Relaxed structures: PtAgCuAl

In PtAgCuAl, every Cu atom was replaced by Ni or Rh. Each began in the structure of PtAgCuAl, and the atoms and the lattice relaxed within its symmetry.

PtAgCuAl (Pmmm), unstable to distortion according to a learned potential, relaxed in AM05 (VASP):
{"group": "Pmmm", "cell": {"a": 3.6, "b": 3.846, "c": 4.083}, "sites": [["Ag", "1d", 0.5, 0, 0.5], ["Al", "1a", 0, 0, 0], ["Cu", "1g", 0, 0.5, 0.5], ["Pt", "1f", 0.5, 0.5, 0]]}

PtAgCuAl (Pmmm), unstable to distortion according to a learned potential, relaxed in LDA (SIESTA):
{"group": "Pmmm", "cell": {"a": 3.554, "b": 3.841, "c": 4.061}, "sites": [["Ag", "1d", 0.5, 0, 0.5], ["Al", "1a", 0, 0, 0], ["Cu", "1g", 0, 0.5, 0.5], ["Pt", "1f", 0.5, 0.5, 0]]}

PtAgNiAl (Pmmm), unstable to distortion according to a learned potential, relaxed in PBEsol (Quantum ESPRESSO):
{"group": "Pmmm", "cell": {"a": 3.698, "b": 3.748, "c": 3.977}, "sites": [["Ag", "1g", 0, 0.5, 0.5], ["Al", "1a", 0, 0, 0], ["Ni", "1d", 0.5, 0, 0.5], ["Pt", "1f", 0.5, 0.5, 0]]}

PtAgNiAl (Pmmm), unstable to distortion according to a learned potential, relaxed in AM05 (VASP):
{"group": "Pmmm", "cell": {"a": 3.685, "b": 3.748, "c": 3.97}, "sites": [["Ag", "1g", 0, 0.5, 0.5], ["Al", "1a", 0, 0, 0], ["Ni", "1d", 0.5, 0, 0.5], ["Pt", "1f", 0.5, 0.5, 0]]}

PtAgNiAl (Pmmm), unstable to distortion according to a learned potential, relaxed in LDA (SIESTA):
{"group": "Pmmm", "cell": {"a": 3.666, "b": 3.726, "c": 3.948}, "sites": [["Ag", "1g", 0, 0.5, 0.5], ["Al", "1a", 0, 0, 0], ["Ni", "1d", 0.5, 0, 0.5], ["Pt", "1f", 0.5, 0.5, 0]]}

PtAgRhAl (Pmmm), relaxed in PBEsol (Quantum ESPRESSO):
{"group": "Pmmm", "cell": {"a": 3.612, "b": 4.015, "c": 4.03}, "sites": [["Ag", "1g", 0, 0.5, 0.5], ["Al", "1a", 0, 0, 0], ["Pt", "1d", 0.5, 0, 0.5], ["Rh", "1f", 0.5, 0.5, 0]]}

PtAgRhAl (Pmmm), relaxed in AM05 (VASP):
{"group": "Pmmm", "cell": {"a": 3.596, "b": 4.012, "c": 4.025}, "sites": [["Ag", "1g", 0, 0.5, 0.5], ["Al", "1a", 0, 0, 0], ["Pt", "1d", 0.5, 0, 0.5], ["Rh", "1f", 0.5, 0.5, 0]]}

PtAgRhAl (Pmmm), relaxed in LDA (SIESTA):
{"group": "Pmmm", "cell": {"a": 3.588, "b": 3.995, "c": 4.007}, "sites": [["Ag", "1g", 0, 0.5, 0.5], ["Al", "1a", 0, 0, 0], ["Pt", "1d", 0.5, 0, 0.5], ["Rh", "1f", 0.5, 0.5, 0]]}
